Relaxed structures: Zn3WN4

In Zn3WN4, every W atom was replaced by Mo or Te. Each began in the structure of Zn3WN4, and the atoms and the lattice relaxed within its symmetry.

Zn3WN4 (I-42m), relaxed in HSE06 (our DFT code):
{"group": "I-42m", "cell": {"a": 4.631, "c": 9.141}, "sites": [["N", "8i", 0.2322, 0.2322, 0.6178], ["W", "2b", 0, 0, 0.5], ["Zn", "2a", 0, 0, 0], ["Zn", "4d", 0, 0.5, 0.25]]}

Zn3WN4 (I-42m), relaxed in r2SCAN+D3(BJ)+SOC (our DFT code):
{"group": "I-42m", "cell": {"a": 4.599, "c": 9.082}, "sites": [["N", "8i", 0.2345, 0.2345, 0.6189], ["W", "2b", 0, 0, 0.5], ["Zn", "2a", 0, 0, 0], ["Zn", "4d", 0, 0.5, 0.25]]}

Zn3WN4 (I-42m), relaxed in HISS (our DFT code):
{"group": "I-42m", "cell": {"a": 4.607, "c": 9.096}, "sites": [["N", "8i", 0.2321, 0.2321, 0.6177], ["W", "2b", 0, 0, 0.5], ["Zn", "2a", 0, 0, 0], ["Zn", "4d", 0, 0.5, 0.25]]}

Zn3MoN4 (I-42m), relaxed in PBEsol (our DFT code):
{"group": "I-42m", "cell": {"a": 4.586, "c": 9.055}, "sites": [["Mo", "2b", 0, 0, 0.5], ["N", "8i", 0.2348, 0.2348, 0.619], ["Zn", "2a", 0, 0, 0], ["Zn", "4d", 0, 0.5, 0.25]]}

Zn3MoN4 (I-42m), relaxed in r2SCAN (our DFT code):
{"group": "I-42m", "cell": {"a": 4.606, "c": 9.09}, "sites": [["Mo", "2b", 0, 0, 0.5], ["N", "8i", 0.2339, 0.2339, 0.6186], ["Zn", "2a", 0, 0, 0], ["Zn", "4d", 0, 0.5, 0.25]]}

Zn3MoN4 (I-42m), relaxed in HISS (our DFT code):
{"group": "I-42m", "cell": {"a": 4.595, "c": 9.06}, "sites": [["Mo", "2b", 0, 0, 0.5], ["N", "8i", 0.2311, 0.2311, 0.6173], ["Zn", "2a", 0, 0, 0], ["Zn", "4d", 0, 0.5, 0.25]]}

Zn3MoN4 (I-42m), relaxed in LDA (SIESTA):
{"group": "I-42m", "cell": {"a": 4.561, "c": 8.995}, "sites": [["Mo", "2b", 0, 0, 0.5], ["N", "8i", 0.2363, 0.2363, 0.6196], ["Zn", "2a", 0, 0, 0], ["Zn", "4d", 0, 0.5, 0.25]]}

Zn3TeN4 (I-42m), relaxed in PBEsol (our DFT code):
{"group": "I-42m", "cell": {"a": 4.642, "c": 9.248}, "sites": [["N", "8i", 0.2426, 0.2426, 0.6233], ["Te", "2b", 0, 0, 0.5], ["Zn", "2a", 0, 0, 0], ["Zn", "4d", 0, 0.5, 0.25]]}

Zn3TeN4 (I-42m), relaxed in r2SCAN (our DFT code):
{"group": "I-42m", "cell": {"a": 4.655, "c": 9.265}, "sites": [["N", "8i", 0.2408, 0.2408, 0.6224], ["Te", "2b", 0, 0, 0.5], ["Zn", "2a", 0, 0, 0], ["Zn", "4d", 0, 0.5, 0.25]]}

Zn3TeN4 (I-42m), relaxed in r2SCAN+D3(BJ)+SOC (our DFT code):
{"group": "I-42m", "cell": {"a": 4.638, "c": 9.232}, "sites": [["N", "8i", 0.2412, 0.2412, 0.6225], ["Te", "2b", 0, 0, 0.5], ["Zn", "2a", 0, 0, 0], ["Zn", "4d", 0, 0.5, 0.25]]}

Zn3TeN4 (I-42m), relaxed in HISS (our DFT code):
{"group": "I-42m", "cell": {"a": 4.63, "c": 9.213}, "sites": [["N", "8i", 0.2375, 0.2375, 0.6207], ["Te", "2b", 0, 0, 0.5], ["Zn", "2a", 0, 0, 0], ["Zn", "4d", 0, 0.5, 0.25]]}

Zn3TeN4 (I-42m), relaxed in LDA (SIESTA):
{"group": "I-42m", "cell": {"a": 4.625, "c": 9.214}, "sites": [["N", "8i", 0.2473, 0.2473, 0.6253], ["Te", "2b", 0, 0, 0.5], ["Zn", "2a", 0, 0, 0], ["Zn", "4d", 0, 0.5, 0.25]]}
